Relaxed structures: Sb2SeTe2

The amount of Ti in Sb2SeTe2 was varied, by putting it in place of one Sb atom in cells of 65, 35 and 20 atoms. In each cell the atoms and the lattice relaxed.

Ti substituting for Sb in Sb2SeTe2 (R-3m), 3.85% Ti, spin-polarized, relaxed in PBE+D3(BJ):
{"group": "R3", "cell": {"a": 15.085, "c": 29.477}, "sites": [["Sb", "3a", 0, 0, 0.89], ["Sb", "9b", 0.027, 0.5892, 0.7725], ["Sb", "9b", 0.027, 0.5906, 0.5612], ["Sb", "9b", 0.0499, 0.1793, 0.2271], ["Sb", "9b", 0.0517, 0.18, 0.4403], ["Sb", "9b", 0.1028, 0.3582, 0.5589], ["Sb", "9b", 0.1037, 0.3615, 0.7723], ["Sb", "9b", 0.1794, 0.1281, 0.5598], ["Sb", "9b", 0.1795, 0.1283, 0.773], ["Se", "3a", 0, 0, 0.5], ["Se", "9b", 0.0256, 0.5901, 0.1666], ["Se", "9b", 0.0515, 0.1796, 0.8329], ["Se", "9b", 0.1021, 0.3588, 0.1667], ["Se", "9b", 0.1626, 0.1163, 0.1625], ["Te", "3a", 0, 0, 0.2863], ["Te", "3a", 0, 0, 0.7139], ["Te", "9b", 0.025, 0.5897, 0.3806], ["Te", "9b", 0.0261, 0.589, 0.9525], ["Te", "9b", 0.047, 0.1646, 0.053], ["Te", "9b", 0.0517, 0.1798, 0.6188], ["Te", "9b", 0.1013, 0.3588, 0.3809], ["Te", "9b", 0.1014, 0.3574, 0.9526], ["Te", "9b", 0.1784, 0.1288, 0.9515], ["Te", "9b", 0.1803, 0.1285, 0.3812], ["Ti", "3a", 0, 0, 0.1149]]}

Ti substituting for Sb in Sb2SeTe2 (R-3m), 7.14% Ti, spin-polarized, relaxed in PBE+D3(BJ):
{"group": "R3", "cell": {"a": 11.074, "c": 29.283}, "sites": [["Sb", "3a", 0, 0, 0.1067], ["Sb", "9b", 0.047, 0.2403, 0.561], ["Sb", "9b", 0.0498, 0.2387, 0.7735], ["Sb", "9b", 0.143, 0.7176, 0.8942], ["Sb", "9b", 0.1457, 0.7164, 0.1069], ["Se", "3a", 0, 0, 0.4997], ["Se", "9b", 0.0478, 0.2385, 0.1667], ["Se", "9b", 0.1609, 0.7102, 0.5045], ["Te", "3a", 0, 0, 0.2856], ["Te", "3a", 0, 0, 0.7136], ["Te", "9b", 0.0434, 0.219, 0.9477], ["Te", "9b", 0.0442, 0.2362, 0.3814], ["Te", "9b", 0.1425, 0.7141, 0.7138], ["Te", "9b", 0.1431, 0.7154, 0.2862], ["Ti", "3a", 0, 0, 0.8862]]}

Ti substituting for Sb in Sb2SeTe2 (R-3m), 12.5% Ti, spin-polarized, relaxed in PBE+D3(BJ):
{"group": "R3m", "cell": {"a": 8.362, "c": 28.969}, "sites": [["Sb", "3a", 0, 0, 0.897], ["Sb", "9b", 0.0041, 0.502, 0.1047], ["Sb", "9b", 0.0053, 0.5027, 0.8921], ["Se", "3a", 0, 0, 0.4993], ["Se", "9b", 0.1814, 0.3627, 0.8288], ["Te", "3a", 0, 0, 0.2872], ["Te", "3a", 0, 0, 0.7122], ["Te", "9b", 0.0001, 0.5, 0.2863], ["Te", "9b", 0.0235, 0.5117, 0.7183], ["Ti", "3a", 0, 0, 0.1137]]}
